Relaxed structures: Sc6SeS5

In Sc6SeS5, one S atom in 20 (site 2 of 3) was replaced by O or P. All runs used one cell of 48 atoms, in which the atoms and the lattice relaxed.

Sc6SeS5 (C2/m), relaxed in PBEsol:
{"group": "C2/m", "cell": {"a": 6.349, "b": 11.02, "c": 6.363, "beta": 109.52}, "sites": [["S", "2d", 0, 0.5, 0.5], ["S", "4g", 0, 0.3327, 0], ["S", "4h", 0, 0.1623, 0.5], ["Sc", "4i", 0.2431, 0.5, 0.2628], ["Sc", "8j", 0.2394, 0.3278, 0.7346], ["Se", "2a", 0, 0, 0]]}

Sc6SeS5 (C2/m), relaxed in r2SCAN+D3(BJ):
{"group": "C2/m", "cell": {"a": 6.389, "b": 11.083, "c": 6.399, "beta": 109.52}, "sites": [["S", "2d", 0, 0.5, 0.5], ["S", "4g", 0, 0.3329, 0], ["S", "4h", 0, 0.1628, 0.5], ["Sc", "4i", 0.2439, 0.5, 0.2637], ["Sc", "8j", 0.2396, 0.328, 0.7343], ["Se", "2a", 0, 0, 0]]}

Sc6SeS5 (C2/m), relaxed in HSE06:
{"group": "C2/m", "cell": {"a": 6.404, "b": 11.117, "c": 6.412, "beta": 109.58}, "sites": [["S", "2d", 0, 0.5, 0.5], ["S", "4g", 0, 0.3329, 0], ["S", "4h", 0, 0.1625, 0.5], ["Sc", "4i", 0.246, 0.5, 0.2676], ["Sc", "8j", 0.2386, 0.3279, 0.7297], ["Se", "2a", 0, 0, 0]]}

O substituting for S (site 2 of 3) in Sc6SeS5 (C2/m), 1 in 20, relaxed in r2SCAN:
48
Lattice="5.3402 5.5502 -6.0334 5.3402 -5.5502 -6.0334 -7.4575 5.5502 -6.029" pbc="T T T"
S 2.215 3.739 -15.115
Sc -0.007 3.641 -13.669
Sc 3.178 1.912 -13.646
Sc 3.291 5.546 -13.642
Sc 0.085 7.619 -13.535
S 1.082 1.832 -12.064
S 7.481 1.859 -12.066
S 4.29 3.694 -12.067
Se 1.082 5.56 -12.064
S -2.099 7.422 -12.07
Sc 1.999 -0.167 -10.593
Sc 2.079 7.619 -10.592
Sc -0.83 9.205 -10.595
Sc 8.478 -0.021 -10.477
Sc -1.013 1.912 -10.481
Sc 5.373 1.915 -10.458
Sc 2.171 3.641 -10.458
Sc -1.127 5.546 -10.485
S 3.225 -1.814 -9.073
S 0.013 0.012 -9.064
S 3.182 1.761 -9.086
S 3.176 5.596 -9.089
S 0.004 7.355 -9.063
S 6.445 0.046 -9.009
S -3.18 1.805 -9.03
S -0.051 3.739 -9.012
S 6.396 3.736 -9.025
S -3.189 5.562 -9.03
Sc 1.052 -1.902 -7.678
Sc 4.249 -3.635 -7.64
Sc 4.352 -0.012 -7.626
Sc 1.047 1.925 -7.627
Sc 4.216 3.639 -7.644
Sc 1.144 5.529 -7.621
Sc -2.346 3.654 -7.499
Sc -5.175 5.383 -7.501
S 5.332 -1.856 -6.031
Se 2.141 -0.006 -6.032
S -1.077 1.872 -6.024
O -4.258 3.7 -6.03
S 2.141 3.696 -6.032
Se -1.064 5.54 -6.023
Se 5.346 5.54 -6.041
Sc 3.229 -1.902 -4.386
Sc -0.071 -0.012 -4.438
Sc 3.234 1.925 -4.438
Sc 0.066 3.639 -4.421
S 1.1 1.761 -2.978

O substituting for S (site 2 of 3) in Sc6SeS5 (C2/m), 1 in 20, relaxed in PBEsol:
48
Lattice="5.2772 5.4848 -5.9585 5.2772 -5.4848 -5.9585 -7.3697 5.4848 -5.9542" pbc="T T T"
S 2.197 3.703 -14.933
Sc 3.138 1.89 -13.47
Sc -0.004 3.592 -13.495
Sc 3.259 5.486 -13.458
Sc 0.078 7.523 -13.351
S 1.069 1.819 -11.914
S 7.393 1.839 -11.916
S 4.235 3.647 -11.913
Se 1.069 5.486 -11.914
Sc 1.972 -0.155 -10.484
Sc 2.06 7.523 -10.477
Sc -0.828 9.092 -10.478
Sc 8.37 -0.015 -10.358
Sc -0.999 1.89 -10.358
Sc -1.121 5.486 -10.369
Sc 5.317 1.894 -10.335
Sc 2.142 3.592 -10.332
S 3.179 -1.784 -8.963
S 0.016 0.004 -8.952
S 3.142 1.726 -8.98
S 3.135 5.536 -8.985
S 0.006 7.268 -8.953
S 6.373 0.051 -8.888
S -3.144 1.783 -8.916
S -0.058 3.703 -8.895
S 6.329 3.701 -8.911
S -3.154 5.489 -8.917
Sc 1.034 -1.886 -7.559
Sc 4.157 3.593 -7.55
Sc 4.191 -3.591 -7.538
Sc 4.304 -0.009 -7.518
Sc 1.034 1.902 -7.526
Sc 1.138 5.47 -7.515
Sc -2.311 3.607 -7.391
Sc -5.11 5.33 -7.385
S 5.273 -1.838 -5.96
Se 2.115 -0.005 -5.957
S 5.286 1.853 -5.969
O -4.208 3.658 -5.955
S 2.115 3.651 -5.957
Se 5.274 5.476 -5.969
S -1.055 1.853 -5.946
Se -1.043 5.476 -5.946
Sc 3.197 -1.886 -4.356
Sc -0.073 -0.009 -4.397
Sc 3.197 1.902 -4.388
Sc 0.074 3.593 -4.364
S 1.089 1.726 -2.934

O substituting for S (site 2 of 3) in Sc6SeS5 (C2/m), 1 in 20, relaxed in r2SCAN+D3(BJ):
48
Lattice="5.3078 5.5163 -5.9964 5.3078 -5.5163 -5.9964 -7.4117 5.5163 -5.9915" pbc="T T T"
S 2.204 3.718 -15.022
Sc 3.16 1.899 -13.559
Sc -0.002 3.619 -13.582
Sc 3.272 5.514 -13.552
Sc 0.083 7.57 -13.448
S 1.076 1.822 -11.989
S 7.436 1.848 -11.992
S 4.262 3.671 -11.991
Se 1.076 5.525 -11.989
S -2.088 7.377 -11.997
Sc 1.987 -0.163 -10.533
Sc 2.069 7.57 -10.531
Sc -0.835 9.148 -10.528
Sc 8.426 -0.019 -10.417
Sc -1.008 1.899 -10.42
Sc 5.343 1.902 -10.398
Sc 2.154 3.619 -10.396
Sc -1.12 5.514 -10.426
S 3.204 -1.801 -9.017
S 0.013 0.01 -9.007
S 6.408 0.048 -8.951
S 3.161 1.747 -9.032
S -3.161 1.794 -8.975
S -0.052 3.718 -8.956
S 6.36 3.715 -8.97
S -3.169 5.526 -8.974
S 3.156 5.564 -9.036
S 0.005 7.31 -9.007
Sc 4.221 -3.614 -7.589
Sc 1.045 -1.891 -7.622
Sc 4.325 -0.01 -7.574
Sc 1.039 1.911 -7.576
Sc 4.189 3.617 -7.597
Sc 1.137 5.498 -7.569
Sc -2.321 3.631 -7.454
Sc -5.143 5.353 -7.449
S 5.301 -1.845 -5.996
Se 2.128 -0.006 -5.995
S -1.067 1.861 -5.985
O -4.232 3.679 -5.993
S 2.128 3.673 -5.995
Se -1.056 5.506 -5.985
Se 5.311 5.506 -6.006
Sc 3.21 -1.891 -4.368
Sc -0.069 -0.01 -4.417
Sc 3.216 1.911 -4.415
Sc 0.067 3.617 -4.393
S 1.095 1.747 -2.958

P substituting for S (site 2 of 3) in Sc6SeS5 (C2/m), 1 in 20, relaxed in r2SCAN:
48
Lattice="5.3688 5.5808 -6.071 5.3688 -5.5808 -6.071 -7.5036 5.5808 -6.072" pbc="T T T"
S 2.168 3.763 -15.184
Sc -0.039 3.662 -13.759
Sc 3.188 1.93 -13.743
Sc 3.3 5.571 -13.736
Sc -0.004 7.534 -13.708
Se 4.32 0.011 -12.145
Se 10.719 0.011 -12.14
S 1.083 1.881 -12.143
S 7.519 1.861 -12.142
S 4.305 3.716 -12.143
Se 1.083 5.56 -12.143
Sc 2.069 -0.038 -10.581
Sc 2.171 7.534 -10.578
Sc -0.99 9.245 -10.584
Sc 8.508 -0.02 -10.541
Sc -1.021 1.93 -10.543
Sc 5.399 1.928 -10.533
Sc 2.205 3.662 -10.527
Sc -1.133 5.571 -10.55
S 3.228 -1.821 -9.106
S 0.009 0.008 -9.103
S 6.447 0.013 -9.1
S -3.205 1.815 -9.111
S 3.225 1.806 -9.112
S -0.001 3.763 -9.102
S 6.442 3.76 -9.108
S -3.211 5.588 -9.111
S 3.224 5.594 -9.114
S 0.003 7.395 -9.103
Sc 4.271 -3.653 -7.681
Sc 1.041 -1.92 -7.674
Sc 4.376 -0.007 -7.671
Sc 1.058 1.938 -7.681
Sc 4.255 3.661 -7.677
Sc 1.162 5.561 -7.672
Sc -2.213 3.665 -7.631
Sc -5.271 5.543 -7.633
S 5.365 -1.865 -6.071
Se 2.151 0.002 -6.071
S -1.051 1.856 -6.074
S 5.353 1.856 -6.068
P -4.285 3.716 -6.072
S 2.151 3.716 -6.071
Sc 3.261 -1.92 -4.469
Sc -0.075 -0.007 -4.471
Sc 3.243 1.938 -4.462
Sc 0.046 3.661 -4.465
S 1.076 1.806 -3.03

P substituting for S (site 2 of 3) in Sc6SeS5 (C2/m), 1 in 20, relaxed in PBEsol:
48
Lattice="5.3039 5.5145 -5.9984 5.3039 -5.5145 -5.9984 -7.4111 5.5145 -5.9978" pbc="T T T"
S 2.139 3.725 -14.999
Sc 3.151 1.907 -13.575
Sc -0.035 3.614 -13.587
Sc 3.265 5.509 -13.562
Sc -0.01 7.435 -13.549
Se 4.265 0.009 -11.999
Se 10.593 0.009 -11.995
S 7.429 1.841 -11.997
S 1.072 1.858 -11.996
S 4.253 3.67 -11.997
Se 1.072 5.497 -11.996
Sc 2.047 -0.024 -10.454
Sc 8.403 -0.012 -10.425
Sc -1.008 1.907 -10.418
Sc 5.338 1.905 -10.411
Sc 2.178 3.614 -10.406
Sc -1.122 5.509 -10.431
Sc 2.153 7.435 -10.444
Sc -0.988 9.132 -10.447
S 3.188 -1.792 -8.997
S 0.011 0.005 -8.995
S 6.367 0.008 -8.993
S -3.167 1.788 -9
S 3.188 1.781 -9.001
S 0.004 3.725 -8.994
S 6.366 3.723 -8.998
S -3.171 5.519 -9
S 3.187 5.523 -9.002
S 0.006 7.302 -8.995
Sc 4.216 -3.609 -7.584
Sc 1.028 -1.902 -7.576
Sc 4.324 -0.004 -7.57
Sc 1.042 1.912 -7.584
Sc 4.205 3.613 -7.579
Sc 1.151 5.503 -7.57
Sc -2.173 3.617 -7.547
Sc -5.208 5.49 -7.54
S 5.301 -1.845 -5.998
Se 2.125 0.002 -5.998
S -1.041 1.838 -6
S 5.291 1.838 -5.996
P -4.232 3.67 -5.998
S 2.125 3.67 -5.998
Sc 3.222 -1.902 -4.42
Sc -0.074 -0.004 -4.427
Sc 3.209 1.912 -4.413
Sc 0.045 3.613 -4.417
S 1.062 1.781 -2.996

P substituting for S (site 2 of 3) in Sc6SeS5 (C2/m), 1 in 20, relaxed in r2SCAN+D3(BJ):
48
Lattice="5.3353 5.5465 -6.0328 5.3353 -5.5465 -6.0328 -7.4562 5.5465 -6.0333" pbc="T T T"
S 2.153 3.741 -15.087
Sc 3.17 1.917 -13.652
Sc -0.037 3.639 -13.666
Sc 3.281 5.538 -13.644
Sc -0.006 7.483 -13.621
Se 4.292 0.01 -12.068
Se 10.653 0.01 -12.063
S 7.473 1.85 -12.066
S 1.077 1.869 -12.066
S 4.278 3.693 -12.066
Se 1.077 5.527 -12.066
Sc 2.058 -0.033 -10.516
Sc 8.455 -0.017 -10.48
Sc -1.016 1.917 -10.48
Sc 5.367 1.915 -10.471
Sc 2.191 3.639 -10.466
Sc -1.127 5.538 -10.488
Sc 2.16 7.483 -10.511
Sc -0.987 9.188 -10.516
S -3.185 1.802 -9.053
S 3.206 1.794 -9.054
S 6.403 3.738 -9.05
S -3.191 5.553 -9.053
S 3.204 5.558 -9.055
S 3.207 -1.808 -9.048
S 0.009 0.007 -9.046
S 6.406 0.012 -9.043
S 0 3.741 -9.045
S 0.004 7.349 -9.046
Sc 4.243 -3.631 -7.627
Sc 1.034 -1.908 -7.621
Sc 4.348 -0.007 -7.617
Sc 1.05 1.924 -7.628
Sc -2.194 3.642 -7.583
Sc 4.228 3.638 -7.624
Sc -5.239 5.514 -7.583
Sc 1.155 5.53 -7.618
S 5.332 -1.854 -6.033
Se 2.137 0.002 -6.033
S -1.045 1.846 -6.035
S 5.32 1.846 -6.03
P -4.258 3.693 -6.033
S 2.137 3.693 -6.033
Sc 3.24 -1.908 -4.445
Sc -0.074 -0.007 -4.448
Sc 3.225 1.924 -4.438
Sc 0.046 3.638 -4.442
S 1.069 1.794 -3.012

P substituting for S (site 2 of 3) in Sc6SeS5 (C2/m), 1 in 20, relaxed in HSE06:
48
Lattice="5.3464 5.5603 -6.0487 5.3464 -5.5603 -6.0487 -7.4678 5.5603 -6.0457" pbc="T T T"
S 2.169 3.753 -15.128
Sc 3.169 1.931 -13.713
Sc -0.027 3.651 -13.737
Sc 3.283 5.538 -13.703
Sc -0.004 7.512 -13.668
Se 4.308 0.018 -12.098
Se 10.671 0.018 -12.095
S 1.082 1.881 -12.095
S 7.489 1.85 -12.097
S 4.289 3.699 -12.096
Se 1.082 5.537 -12.095
Sc 2.064 -0.045 -10.527
Sc 8.476 -0.035 -10.48
Sc -1.005 1.931 -10.478
Sc 5.379 1.928 -10.469
Sc 2.191 3.651 -10.453
Sc -1.119 5.538 -10.488
Sc 2.169 7.512 -10.523
Sc -0.987 9.212 -10.527
S 3.212 -1.81 -9.073
S 0.012 0.007 -9.068
S 6.422 0.02 -9.065
S -3.189 1.805 -9.074
S 3.213 1.789 -9.078
S -0.005 3.753 -9.062
S 6.42 3.75 -9.072
S -3.194 5.567 -9.073
S 3.21 5.581 -9.08
S 0.006 7.365 -9.068
Sc 4.253 -3.632 -7.676
Sc 1.047 -1.91 -7.665
Sc 4.359 -0.018 -7.662
Sc 1.052 1.942 -7.678
Sc 4.246 3.651 -7.678
Sc 1.156 5.525 -7.665
Sc -2.195 3.652 -7.614
Sc -5.246 5.515 -7.614
S -1.04 1.845 -6.05
S 5.343 -1.861 -6.049
Se 2.143 0.008 -6.048
S 5.325 1.845 -6.046
P -4.264 3.701 -6.046
S 2.143 3.699 -6.048
Sc 3.239 -1.91 -4.431
Sc -0.073 -0.018 -4.434
Sc 3.234 1.942 -4.418
Sc 0.04 3.651 -4.418
S 1.073 1.789 -3.018
